Y4Cr3O12 (R-3)

The starting structure is that of La4Ti3O12 (R-3), with Ti replaced by Cr, and La replaced by Y.

Method
VASP relaxed the atoms and the lattice in PBE+U, with PBE PAW potentials (O, Cr_pv, Y_sv), a 520 eV cutoff, Gaussian smearing of 0.05 eV, U = 3.7 eV on Cr d and 5×5×5 k-points along the computed cell's own vectors. r2SCAN was run once at that geometry, with no U, from the same starting spins. Its potential for Cr has the 3p shell in the core. The spins are collinear and spin–orbit coupling is left out, so no moment has an orbital part. An atom's moment is the part within a sphere round it, so the atoms' moments needn't add up to the cell's. In a test, such moments on V to Ni lay typically 0.2 to 0.4 μB from measured ordered moments. In a test, a search of spin orders like the one below ended with antiparallel spins for three in four known antiferromagnets, and with parallel ones for seven in eight ferromagnets.

Computing times, on virtual CPUs of a shared server
Method | k-points | Work | Runs | Total CPU time
PBE+U (VASP) | 5×5×5 | 1 cell of 19 atoms, relaxed | 5 | 4.2 h
r2SCAN (VASP) | 5×5×5 | 1 cell of 19 atoms, fixed geometry | 1 | 1.7 h
A total includes any relaxation, mostly from another method's geometry, and further runs for band edges, spin states, other properties or references, whose cells and meshes can differ.

A machine-learned potential finds that the relaxed structure, once disturbed, distorts and gains about 6 meV per atom or more. The PBE+U formation energy is against the pure elements, each relaxed by the same method but with no U on Cr. It includes the fitted corrections of Wang et al. (2021) that the Materials Project uses: −0.687 eV for each O and −1.999 eV for each Cr. In a test on known compounds, such values lay typically 0.05 eV per atom from measured enthalpies, and over 0.18 in one case of ten. It doesn't show whether the crystal is stable against other compounds.

Structure
The crystal is trigonal, R-3 (No. 148, hexagonal axes), with a = 5.405 Å, c = 25.286 Å. These and the sites are of the conventional cell, and the computed one has 19 atoms.

Element | Site | Position | Spin moment in PBE+U (μB) | Spin moment in r2SCAN (μB)
O | 18f | 0.0699, 0.3220, 0.2110 | −0.03 | −0.03
O | 18f | 0.0812, 0.3352, 0.0411 | −0.03 | −0.03
Cr | 3a | 0, 0, 0 | 2.10 | 2.13
Cr | 6c | 0, 0, 0.4212 | 2.08 | 2.05
Y | 6c | 0, 0, 0.1390 | 0.01 | 0.02
Y | 6c | 0, 0, 0.2826 | 0.02 | 0.02

Results
Net spin moment of the 19-atom cell: PBE+U gives 6.00 μB, r2SCAN gives 6.00 μB
Formation energy: PBE+U gives −3.019 eV/atom
Volume: PBE+U gives 11.22 Å³ per atom

In PBE+U the state given has parallel spins, and a gap at the computed k-points. Its spins started with sizes of 4 μB on Cr. The crystal was first relaxed from a start with parallel spins, and two other patterns of signs were then tried at that geometry. The first state is the one given. The nearest other had antiparallel spins that don't cancel, with a net moment of 2.00 μB for this cell, and lay within 1 meV per atom of Cr of it, above or below. So small a difference leaves the true order open. The relaxation kept the symmetry of the atoms and their starting spins. Any distortions of under 0.02 Å were then averaged out.